Computed properties of Fe2TeSe6 (P42/mnm)

This crystal was built from Fe2TeO6 (P42/mnm) by replacing O by Se.

Structure relaxed by r2SCAN in the program VASP. Also run on that structure: the hybrid HSEsol (VASP). Relaxed separately: PBEsol (GPAW).

Computing times, on virtual CPUs of a shared Intel Xeon server
Method | k-points | One run
r2SCAN (VASP) | 6×6×3 | not given
PBEsol (GPAW) | 6×6×3 | 8.2 min on 8 CPUs
rSCAN (VASP) | 6×6×3 | not given
HSEsol (VASP) | 3×3×2 | not given
One run is the wall time to compute the 18-atom cell from scratch, at fixed geometry with those k-points, plus any analysis of its bands, orbitals and charges, which differs between methods.

A machine-learned potential finds that this structure, once disturbed, distorts and gains at least 107 meV per atom. r2SCAN tends to overstate a metal's moments. The density of states is a broadened average over interpolated bands, and can be 20% or more from the value at the Fermi level itself. Bulk Fe2TeSe6 was computed with parallel spins. At its relaxed geometry under PBEsol, one antiparallel start ends about 35 meV per magnetic atom higher, and no other order was tried. That test may not hold for r2SCAN, which finds much larger moments.

Property | Method and value
Formation energy (eV/atom) | r2SCAN gives −0.007, PBEsol gives −0.015
Spin moment per atom (μB) | r2SCAN gives 0.70, HSEsol gives 0.64, PBEsol gives 0.40
Volume per atom (Å³) | r2SCAN gives 23.31, PBEsol gives 21.36
Density of states within 0.4 eV of E_F (states/eV per atom) | r2SCAN gives 0.64, PBEsol gives 0.80

It has no band gap in r2SCAN, and the states at the Fermi level are mainly Se p and Fe d. Local-orbital PBEsol in the program CP2K has no result, as it didn't converge within the allowed steps.

The crystal is tetragonal (P42/mnm). Its primitive cell in POSCAR format:
Fe2TeSe6
1.0
6.0102 0 0
0 6.0102 0
0 0 11.6131
Se Fe Te
12 4 2
Direct
0.1984 0.1984 0.684
0.8016 0.8016 0.684
0.1984 0.1984 0.316
0.6984 0.3016 0.184
0.3016 0.6984 0.184
0.3016 0.6984 0.816
0.8307 0.8307 0
0.6693 0.3307 0.5
0.3307 0.6693 0.5
0.6984 0.3016 0.816
0.8016 0.8016 0.316
0.1693 0.1693 0
0.5 0.5 0.3286
0 0 0.8286
0.5 0.5 0.6714
0 0 0.1714
0.5 0.5 0
0 0 0.5